Relaxed structures: C

One point defect at a time was put into pure C: C vacancy (site 1 of 2); C vacancy (site 2 of 2); C interstitial. The perfect cell has 48 atoms. Its lattice was held, and the atoms relaxed.

A neutral C vacancy (site 1 of 2) in C (P63/mmc), 48-atom cell, spin-polarized, relaxed in rev-vdW-DF2 (VASP):
{"group": "R32", "cell": {"a": 8.541, "c": 19.917}, "sites": [["C", "3a", 0, 0, 0], ["C", "6c", 0, 0, 0.1667], ["C", "6c", 0, 0, 0.3336], ["C", "9d", 0, 0.3334, 0], ["C", "9d", 0, 0.5001, 0], ["C", "9d", 0, 0.8333, 0], ["C", "9e", 0, 0.1683, 0.5], ["C", "9e", 0, 0.4988, 0.5], ["C", "9e", 0, 0.6646, 0.5], ["C", "18f", 0, 0.8334, 0.6666], ["C", "18f", 0, 0.5, 0.3333], ["C", "18f", 0.0016, 0.1685, "1/6"], ["C", "18f", 0.0044, 0.5039, 0.1667]]}

A neutral C vacancy (site 2 of 2) in C (P63/mmc), 48-atom cell, spin-polarized, relaxed in rev-vdW-DF2 (VASP):
{"group": "R32", "cell": {"a": 8.541, "c": 19.917}, "sites": [["C", "6c", 0, 0, 0.3334], ["C", "9d", 0, 0.3356, 0], ["C", "9d", 0, 0.5015, 0], ["C", "9d", 0, 0.8314, 0], ["C", "9e", 0, 0.1667, 0.5], ["C", "9e", 0, 0.3334, 0.5], ["C", "9e", 0, 0.6666, 0.5], ["C", "9e", 0, 0.8333, 0.5], ["C", "18f", 0, 0.8334, 0.8334], ["C", "18f", 0, 0.1666, 0.1667], ["C", "18f", 0.0017, 0.8331, 0.6666], ["C", "18f", 0.0045, 0.5002, 0.6667]]}

A neutral C interstitial in C (P63/mmc), 48-atom cell, spin-polarized, relaxed in rev-vdW-DF2 (VASP):
{"group": "R3", "cell": {"a": 8.541, "c": 19.917}, "sites": [["C", "3a", 0, 0, 0.2525], ["C", "3a", 0, 0, 0.5848], ["C", "3a", 0, 0, 0.8795], ["C", "3a", 0, 0, 0.9578], ["C", "9b", 0, 0.6637, 0.9187], ["C", "9b", 0, 0.4984, 0.9187], ["C", "9b", 0, 0.1591, 0.9187], ["C", "9b", 0, 0.1665, 0.4187], ["C", "9b", 0, 0.3336, 0.4187], ["C", "9b", 0, 0.8335, 0.4187], ["C", "9b", 0, 0.6664, 0.4187], ["C", "9b", 0.0001, 0.1669, 0.7493], ["C", "9b", 0.0001, 0.8333, 0.7494], ["C", "9b", 0.0007, 0.5023, 0.2518], ["C", "9b", 0.0027, 0.1685, 0.585], ["C", "9b", 0.165, 0.831, 0.9189], ["C", "9b", 0.1666, 0.4998, 0.7547], ["C", "9b", 0.1666, 0.6668, 0.7546], ["C", "9b", 0.1675, 0.4981, 0.919]]}
